Relaxed structures: InGaAs2

Films of InGaAs2 with (11-20) faces were cut to different thicknesses. Each has the bulk's composition, and bare surfaces. Indices refer to the conventional cell of the ordered crystal (R3m). On the cubic axes of the simpler crystal in which Ga and In aren't told apart, (11-20) is of the type {110}. The in-plane lattice was held at the bulk's, and all atoms relaxed.

The (11-20) surface of InGaAs2 (R3m), 4.2 Å film, relaxed in PBE:
16
Lattice="14.0329 0 0 -1.2698 7.2004 0 0 0 15.1107" pbc="T T F"
As 9.452 5.143 6.11
As 5.475 7.08 6.144
As 3.122 1.645 6.382
As -0.559 3.333 6.358
In 7.007 5.172 7.172
Ga 3.257 6.984 7.215
Ga 0.844 1.531 7.314
In 10.977 3.314 7.289
Ga 0.209 5.131 7.796
In 10.342 6.915 7.821
In 7.642 1.572 7.939
Ga 3.892 3.384 7.896
As 2.487 5.245 8.728
As -1.194 6.933 8.753
As 10.087 1.543 9.001
As 6.11 3.48 8.967

The (11-20) surface of InGaAs2 (R3m), 6.3 Å film, relaxed in PBE:
24
Lattice="14.0329 0 0 -1.2698 7.2004 0 0 0 17.2213" pbc="T T F"
As 9.587 5.457 6.143
As 6.797 0.049 6.162
As 3.203 1.793 6.378
As -0.404 3.596 6.366
In 11.016 3.338 6.815
In 7.022 5.149 6.766
Ga 0.835 1.549 7.003
Ga 3.223 6.954 6.958
In 7.405 1.082 8.611
As 10.069 1.595 8.611
Ga 3.662 2.924 8.611
As 6.131 3.433 8.611
Ga 0.012 4.718 8.611
As 2.496 5.215 8.611
In 10.143 6.475 8.611
As -1.21 6.988 8.611
Ga 0.835 1.549 10.218
Ga 3.223 6.954 10.263
In 11.016 3.338 10.406
In 7.022 5.149 10.455
As 3.203 1.793 10.843
As -0.404 3.596 10.855
As 6.797 0.049 11.059
As 9.587 5.457 11.078

The (11-20) surface of InGaAs2 (R3m), 8.4 Å film, relaxed in PBE:
32
Lattice="14.0329 0 0 -1.2698 7.2004 0 0 0 19.332" pbc="T T F"
As 6.762 0.022 6.093
As 9.584 5.44 6.054
As 3.2 1.792 6.423
As -0.382 3.603 6.399
In 7.046 5.209 6.842
In 11.048 3.416 6.929
Ga 3.243 6.984 7.071
Ga 0.861 1.595 7.153
In 7.479 1.206 8.394
In 10.192 6.595 8.401
Ga 3.724 3.03 8.537
Ga 0.049 4.819 8.545
As 10.111 1.669 8.662
As 6.173 3.503 8.661
As 2.52 5.274 8.701
As -1.189 7.047 8.699
As 3.155 1.674 10.631
As -0.554 3.447 10.633
As 9.476 5.269 10.67
As 5.538 7.103 10.671
Ga 0.684 1.218 10.787
Ga 3.089 6.631 10.795
In 10.827 2.995 10.931
In 6.844 4.807 10.938
Ga 0.226 5.195 12.179
Ga 3.878 3.384 12.261
In 10.413 7.016 12.403
In 7.681 1.608 12.49
As 0.252 0.003 12.933
As 2.566 5.392 12.909
As 6.127 3.623 13.239
As 10.219 1.84 13.278

The (11-20) surface of InGaAs2 (R3m), 10.6 Å film, relaxed in PBE:
40
Lattice="14.0329 0 0 -1.2698 7.2004 0 0 0 21.4427" pbc="T T F"
As 6.762 0.062 6.103
As 9.613 5.509 6.063
As -0.346 3.648 6.444
As 3.216 1.818 6.462
In 7.059 5.243 6.775
In 11.071 3.461 6.86
Ga 3.249 6.999 7.077
Ga 0.877 1.62 7.163
In 7.47 1.21 8.438
As 10.109 1.675 8.533
In 10.21 6.607 8.455
Ga 3.71 3.031 8.608
As 6.162 3.506 8.55
Ga 0.055 4.825 8.626
As 2.521 5.28 8.701
As -1.176 7.059 8.693
Ga 0.685 1.262 10.721
As 3.169 1.723 10.721
In 10.85 3.018 10.721
As -0.521 3.511 10.721
In 6.905 4.847 10.721
As 9.532 5.328 10.721
Ga 3.111 6.673 10.721
As 5.559 7.143 10.721
As 2.521 5.28 12.742
As -1.176 7.059 12.75
Ga 3.71 3.031 12.835
Ga 0.055 4.825 12.816
As 10.109 1.675 12.91
As 6.162 3.506 12.892
In 7.47 1.21 13.005
In 10.21 6.607 12.988
Ga 0.877 1.62 14.28
Ga 3.249 6.999 14.366
In 11.071 3.461 14.583
In 7.059 5.243 14.668
As 3.216 1.818 14.98
As -0.346 3.648 14.999
As 6.762 0.062 15.339
As 9.613 5.509 15.379
